Computed properties of BTaC2 (P3m1)

This crystal was modelled from BVC2 (P3m1; itself made from SiC by substitution) by replacing V by Ta.

r2SCAN: meta-GGA DFT (VASP), gave the structure
PBEsol: plane-wave DFT (GPAW), relaxed for itself
PET-OMat-S: machine-learned potential, relaxed for itself

Computing times, on virtual CPUs of a shared server
Method | k-points | One run
r2SCAN (VASP) | 14×14×4 | not given
r2SCAN (GPAW) | 14×14×4 | 2.1 min on 8 CPUs
PBEsol (GPAW) | 14×14×4 | 3.1 min on 2 CPUs
TPSS (VASP) | 14×14×4 | not given
PET-OMat-S | n/a | under 1 s on 1 CPU
One run is the wall time to compute the 8-atom cell from scratch, at fixed geometry with those k-points, plus any analysis of its bands, orbitals and charges, which differs between methods.

A machine-learned potential finds that this structure, once disturbed, distorts and gains at least 409 meV per atom. The density of states is a broadened average over interpolated bands, and can be 20% or more from the value at the Fermi level itself. The formation energy's elemental references include diamond-cubic C.

The crystal is trigonal (P3m1). Its primitive cell in POSCAR format:
BTaC2
1.0
3.0614 0 0
-1.5307 2.6512 0
0 0 10.27
B C Ta
2 4 2
Direct
0.6667 0.3333 0.431
0.3333 0.6667 0.2137
0 0 0.7503
0.6667 0.3333 0.2522
0.3333 0.6667 0.4527
0.3333 0.6667 0.0476
0 0 0.9516
0.3333 0.6667 0.6528

Property | r2SCAN | PBEsol | PET-OMat-S
Formation energy (eV/atom) | 0.523 | 0.595 | 0.568
Volume per atom (Å³) | 10.42 | 10.15 | 10.48
Density of states at E_F (states/eV per atom) | 0.42 | 0.43 | n/a

It has no band gap in r2SCAN, and the states at the Fermi level are mainly Ta d and C p.

At 0 K, PET-OMat-S finds it unstable, with imaginary vibration at the zone centre (down to 330i cm⁻¹). In r2SCAN it is unstable against its elements.